Relaxed structures: Sn2F3Cl

In Sn2F3Cl, one Cl atom in 4 was replaced by S, Se or Br. All runs used one cell of 24 atoms, in which the atoms and the lattice relaxed.

Sn2F3Cl (P213), relaxed in r2SCAN (our DFT code):
{"group": "P2_13", "cell": {"a": 7.828}, "sites": [["Cl", "4a", 0.2393, 0.7393, 0.7607], ["F", "12b", 0.1168, 0.8756, 0.1313], ["Sn", "4a", 0.0672, 0.4328, 0.5672], ["Sn", "4a", 0.0994, 0.9006, 0.4006]]}

Sn2F3Cl (P213), relaxed in PBEsol (our DFT code):
{"group": "P2_13", "cell": {"a": 7.739}, "sites": [["Cl", "4a", 0.2423, 0.7423, 0.7577], ["F", "12b", 0.1221, 0.8694, 0.1239], ["Sn", "4a", 0.0719, 0.4281, 0.5719], ["Sn", "4a", 0.1021, 0.8979, 0.3979]]}

Sn2F3Cl (P213), relaxed in vdW-DF3-opt1 (Quantum ESPRESSO):
{"group": "P2_13", "cell": {"a": 7.694}, "sites": [["Cl", "4a", 0.2441, 0.7441, 0.7559], ["F", "12b", 0.1221, 0.1233, 0.868], ["Sn", "4a", 0.0744, 0.4256, 0.5744], ["Sn", "4a", 0.1014, 0.8986, 0.3986]]}

S substituting for Cl in Sn2F3Cl (P213), 1 in 4, spin-polarized, relaxed in r2SCAN (our DFT code):
{"group": "R3", "cell": {"a": 10.959, "c": 13.441}, "sites": [["Cl", "9b", 0.0096, 0.4906, 0.2541], ["F", "9b", 0.002, 0.7415, 0.1197], ["F", "9b", 0.0802, 0.1673, 0.7963], ["F", "9b", 0.1642, 0.0842, 0.4614], ["F", "9b", 0.1663, 0.826, 0.9575], ["S", "3a", 0, 0, 0.2334], ["Sn", "3a", 0, 0, 0.5758], ["Sn", "3a", 0, 0, 0.8997], ["Sn", "9b", 0.0369, 0.7816, 0.3655], ["Sn", "9b", 0.1336, 0.3879, 0.8093]]}

S substituting for Cl in Sn2F3Cl (P213), 1 in 4, spin-polarized, relaxed in PBEsol (our DFT code) (doubtful):
{"group": "R3", "cell": {"a": 10.848, "c": 13.216}, "sites": [["Cl", "9b", 0.1608, 0.3407, 0.0807], ["F", "9b", 0.0031, 0.4977, 0.3745], ["F", "9b", 0.0779, 0.1668, 0.5359], ["F", "9b", 0.0819, 0.6725, 0.5441], ["F", "9b", 0.1673, 0.0789, 0.2095], ["S", "3a", 0, 0, 0.7617], ["Sn", "3a", 0, 0, 0.1014], ["Sn", "3a", 0, 0, 0.4181], ["Sn", "9b", 0.0575, 0.4652, 0.527], ["Sn", "9b", 0.1164, 0.6997, 0.3013]]}

Se substituting for Cl in Sn2F3Cl (P213), 1 in 4, spin-polarized, relaxed in r2SCAN (our DFT code):
{"group": "R3", "cell": {"a": 11.087, "c": 13.409}, "sites": [["Cl", "9b", 0.1554, 0.3421, 0.0783], ["F", "9b", 0.002, 0.7398, 0.8795], ["F", "9b", 0.0027, 0.5059, 0.3753], ["F", "9b", 0.0768, 0.912, 0.538], ["F", "9b", 0.1643, 0.0795, 0.2034], ["Se", "3a", 0, 0, 0.7675], ["Sn", "3a", 0, 0, 0.0986], ["Sn", "3a", 0, 0, 0.4266], ["Sn", "9b", 0.0463, 0.4617, 0.5253], ["Sn", "9b", 0.1105, 0.7011, 0.3026]]}

Se substituting for Cl in Sn2F3Cl (P213), 1 in 4, spin-polarized, relaxed in PBEsol (our DFT code) (doubtful):
{"group": "R3", "cell": {"a": 10.982, "c": 13.169}, "sites": [["Cl", "9b", 0.1579, 0.3398, 0.0805], ["F", "9b", 0.0779, 0.6675, 0.5431], ["F", "9b", 0.0831, 0.1678, 0.5352], ["F", "9b", 0.1645, 0.3346, 0.7067], ["F", "9b", 0.1646, 0.0791, 0.2093], ["Se", "3a", 0, 0, 0.7654], ["Sn", "3a", 0, 0, 0.1001], ["Sn", "3a", 0, 0, 0.4209], ["Sn", "9b", 0.049, 0.4589, 0.5275], ["Sn", "9b", 0.1099, 0.6975, 0.3023]]}

Br substituting for Cl in Sn2F3Cl (P213), 1 in 4, relaxed in r2SCAN (our DFT code):
{"group": "R3", "cell": {"a": 11.214, "c": 13.502}, "sites": [["Br", "3a", 0, 0, 0.7637], ["Cl", "9b", 0.1581, 0.3395, 0.0787], ["F", "9b", 0.0028, 0.5058, 0.375], ["F", "9b", 0.0072, 0.7476, 0.8784], ["F", "9b", 0.0721, 0.9063, 0.5411], ["F", "9b", 0.1627, 0.0786, 0.2029], ["Sn", "3a", 0, 0, 0.0982], ["Sn", "3a", 0, 0, 0.4351], ["Sn", "9b", 0.038, 0.4519, 0.5232], ["Sn", "9b", 0.0963, 0.6987, 0.3017]]}

Br substituting for Cl in Sn2F3Cl (P213), 1 in 4, relaxed in PBEsol (our DFT code):
{"group": "R3", "cell": {"a": 11.101, "c": 13.313}, "sites": [["Br", "3a", 0, 0, 0.7606], ["Cl", "9b", 0.1594, 0.337, 0.08], ["F", "9b", 0.0048, 0.7526, 0.8758], ["F", "9b", 0.0797, 0.9101, 0.5378], ["F", "9b", 0.1636, 0.0785, 0.2095], ["F", "9b", 0.1649, 0.3349, 0.7067], ["Sn", "3a", 0, 0, 0.101], ["Sn", "3a", 0, 0, 0.4302], ["Sn", "9b", 0.0407, 0.4486, 0.5251], ["Sn", "9b", 0.0941, 0.6949, 0.3012]]}

Br substituting for Cl in Sn2F3Cl (P213), 1 in 4, relaxed in vdW-DF3-opt1 (Quantum ESPRESSO):
{"group": "R3", "cell": {"a": 11.025, "c": 13.249}, "sites": [["Br", "3a", 0, 0, 0.7589], ["Cl", "9b", 0.1606, 0.3361, 0.0812], ["F", "9b", 0.0042, 0.7545, 0.8756], ["F", "9b", 0.0818, 0.9112, 0.5371], ["F", "9b", 0.164, 0.3358, 0.7065], ["F", "9b", 0.1642, 0.0788, 0.211], ["Sn", "3a", 0, 0, 0.1005], ["Sn", "3a", 0, 0, 0.4278], ["Sn", "9b", 0.0424, 0.4464, 0.5254], ["Sn", "9b", 0.0942, 0.696, 0.3009]]}
